Relaxed structures: Ga4SbP3

In Ga4SbP3, one P atom in 12 was replaced by Ge or Se. All runs used one cell of 32 atoms, in which the atoms and the lattice relaxed.

Ge substituting for P in Ga4SbP3 (P-43m), 1 in 12, relaxed in PBE (VASP):
{"group": "I-42m", "cell": {"a": 11.389, "c": 11.416}, "sites": [["Ga", "8i", 0.1187, 0.1187, 0.3691], ["Ga", "8i", 0.1192, 0.1192, 0.8642], ["Ga", "16j", 0.1173, 0.3807, 0.1303], ["Ge", "2a", 0, 0, 0], ["P", "2b", 0, 0, 0.5], ["P", "4c", 0, 0.5, 0], ["P", "16j", 0.0008, 0.2516, 0.7479], ["Sb", "8i", 0.2494, 0.2494, 0.9993]]}

Se substituting for P in Ga4SbP3 (P-43m), 1 in 12, spin-polarized, relaxed in PBE (VASP):
{"group": "I-42m", "cell": {"a": 11.411, "c": 11.5}, "sites": [["Ga", "8i", 0.1187, 0.1187, 0.3706], ["Ga", "8i", 0.1257, 0.1257, 0.8568], ["Ga", "16j", 0.1165, 0.3818, 0.1306], ["P", "2b", 0, 0, 0.5], ["P", "4c", 0, 0.5, 0], ["P", "16j", 0.0011, 0.2519, 0.2533], ["Sb", "8i", 0.2493, 0.2493, 0.0013], ["Se", "2a", 0, 0, 0]]}
